Relaxed structures: MgCdCu4O6

In MgCdCu4O6, every Mg atom was replaced by Ca, Co or Zn. Each began in the structure of MgCdCu4O6, and the atoms and the lattice relaxed within its symmetry.

MgCdCu4O6 (Pmm2), relaxed in AM05 (VASP):
{"group": "Pmm2", "cell": {"a": 3.984, "b": 9.759, "c": 3.35}, "sites": [["Cd", "1a", 0, 0, 0.3169], ["Cu", "2g", 0, 0.3462, 0.1612], ["Cu", "2h", 0.5, 0.1749, 0.8502], ["Mg", "1d", 0.5, 0.5, 0.6181], ["O", "1b", 0, 0.5, 0.5009], ["O", "1c", 0.5, 0, 0.6075], ["O", "2g", 0, 0.1797, 0.8706], ["O", "2h", 0.5, 0.3532, 0.0963]]}

MgCdCu4O6 (Pmm2), relaxed in rMS-RPBEl (VASP):
{"group": "Pmm2", "cell": {"a": 4.03, "b": 9.929, "c": 3.405}, "sites": [["Cd", "1a", 0, 0, 0.3278], ["Cu", "2g", 0, 0.3465, 0.1527], ["Cu", "2h", 0.5, 0.1746, 0.8575], ["Mg", "1d", 0.5, 0.5, 0.6083], ["O", "1b", 0, 0.5, 0.4891], ["O", "1c", 0.5, 0, 0.6193], ["O", "2g", 0, 0.1783, 0.8793], ["O", "2h", 0.5, 0.3542, 0.0882]]}

MgCdCu4O6 (Pmm2), relaxed in LDA (SIESTA):
{"group": "Pmm2", "cell": {"a": 3.975, "b": 9.516, "c": 3.201}, "sites": [["Cd", "1a", 0, 0, 0.2757], ["Cu", "2g", 0, 0.3434, 0.1941], ["Cu", "2h", 0.5, 0.1781, 0.8208], ["Mg", "1d", 0.5, 0.5, 0.6505], ["O", "1b", 0, 0.5, 0.5551], ["O", "1c", 0.5, 0, 0.562], ["O", "2g", 0, 0.1851, 0.8308], ["O", "2h", 0.5, 0.3509, 0.1326]]}

CaCdCu4O6 (Pmm2), relaxed in r2SCAN (our DFT code):
{"group": "Pmm2", "cell": {"a": 4.027, "b": 10.06, "c": 3.542}, "sites": [["Ca", "1d", 0.5, 0.5, 0.6384], ["Cd", "1a", 0, 0, 0.3556], ["Cu", "2g", 0, 0.3328, 0.1397], ["Cu", "2h", 0.5, 0.1625, 0.8664], ["O", "1b", 0, 0.5, 0.3647], ["O", "1c", 0.5, 0, 0.6077], ["O", "2g", 0, 0.1651, 0.9015], ["O", "2h", 0.5, 0.33, 0.1092]]}

CaCdCu4O6 (Pmm2), relaxed in HSE06 (our DFT code):
{"group": "Pmm2", "cell": {"a": 4.047, "b": 10.025, "c": 3.59}, "sites": [["Ca", "1d", 0.5, 0.5, 0.628], ["Cd", "1a", 0, 0, 0.3642], ["Cu", "2g", 0, 0.3337, 0.1364], ["Cu", "2h", 0.5, 0.1618, 0.8692], ["O", "1b", 0, 0.5, 0.3662], ["O", "1c", 0.5, 0, 0.6071], ["O", "2g", 0, 0.1648, 0.9085], ["O", "2h", 0.5, 0.3304, 0.1031]]}

CdCoCu4O6 (Pmm2), spin-polarized, not the ground state, relaxed in r2SCAN (our DFT code) (doubtful):
{"group": "Pmm2", "cell": {"a": 3.917, "b": 9.899, "c": 3.385}, "sites": [["Cd", "1a", 0, 0, 0.3055], ["Co", "1d", 0.5, 0.5, 0.6657], ["Cu", "2g", 0, 0.3427, 0.1801], ["Cu", "2h", 0.5, 0.1758, 0.8347], ["O", "1b", 0, 0.5, 0.5083], ["O", "1c", 0.5, 0, 0.605], ["O", "2g", 0, 0.1786, 0.87], ["O", "2h", 0.5, 0.3528, 0.0729]]}

ZnCdCu4O6 (Pmm2), relaxed in AM05 (VASP):
{"group": "Pmm2", "cell": {"a": 3.917, "b": 9.803, "c": 3.45}, "sites": [["Cd", "1a", 0, 0, 0.2985], ["Cu", "2g", 0, 0.3446, 0.1679], ["Cu", "2h", 0.5, 0.1735, 0.8358], ["O", "1b", 0, 0.5, 0.4945], ["O", "1c", 0.5, 0, 0.5907], ["O", "2g", 0, 0.1806, 0.8711], ["O", "2h", 0.5, 0.3475, 0.096], ["Zn", "1d", 0.5, 0.5, 0.6747]]}

ZnCdCu4O6 (Pmm2), relaxed in r2SCAN (our DFT code):
{"group": "Pmm2", "cell": {"a": 3.946, "b": 9.807, "c": 3.38}, "sites": [["Cd", "1a", 0, 0, 0.3061], ["Cu", "2g", 0, 0.3443, 0.1663], ["Cu", "2h", 0.5, 0.1747, 0.8369], ["O", "1b", 0, 0.5, 0.4987], ["O", "1c", 0.5, 0, 0.5943], ["O", "2g", 0, 0.1798, 0.866], ["O", "2h", 0.5, 0.3491, 0.1009], ["Zn", "1d", 0.5, 0.5, 0.661]]}

ZnCdCu4O6 (Pmm2), relaxed in rMS-RPBEl (VASP):
{"group": "Pmm2", "cell": {"a": 3.976, "b": 9.934, "c": 3.5}, "sites": [["Cd", "1a", 0, 0, 0.3096], ["Cu", "2g", 0, 0.3451, 0.1595], ["Cu", "2h", 0.5, 0.1728, 0.8412], ["O", "1b", 0, 0.5, 0.4872], ["O", "1c", 0.5, 0, 0.5971], ["O", "2g", 0, 0.179, 0.877], ["O", "2h", 0.5, 0.3478, 0.0912], ["Zn", "1d", 0.5, 0.5, 0.6684]]}

ZnCdCu4O6 (Pmm2), relaxed in HSE06 (our DFT code):
{"group": "Pmm2", "cell": {"a": 3.952, "b": 9.807, "c": 3.43}, "sites": [["Cd", "1a", 0, 0, 0.3147], ["Cu", "2g", 0, 0.3448, 0.1611], ["Cu", "2h", 0.5, 0.1734, 0.8393], ["O", "1b", 0, 0.5, 0.4898], ["O", "1c", 0.5, 0, 0.5916], ["O", "2g", 0, 0.1788, 0.8757], ["O", "2h", 0.5, 0.3478, 0.096], ["Zn", "1d", 0.5, 0.5, 0.6598]]}

ZnCdCu4O6 (Pmm2), relaxed in LDA (SIESTA):
{"group": "Pmm2", "cell": {"a": 3.929, "b": 9.567, "c": 3.238}, "sites": [["Cd", "1a", 0, 0, 0.2637], ["Cu", "2g", 0, 0.3418, 0.1969], ["Cu", "2h", 0.5, 0.1779, 0.811], ["O", "1b", 0, 0.5, 0.5429], ["O", "1c", 0.5, 0, 0.555], ["O", "2g", 0, 0.1858, 0.8308], ["O", "2h", 0.5, 0.3474, 0.1351], ["Zn", "1d", 0.5, 0.5, 0.6908]]}
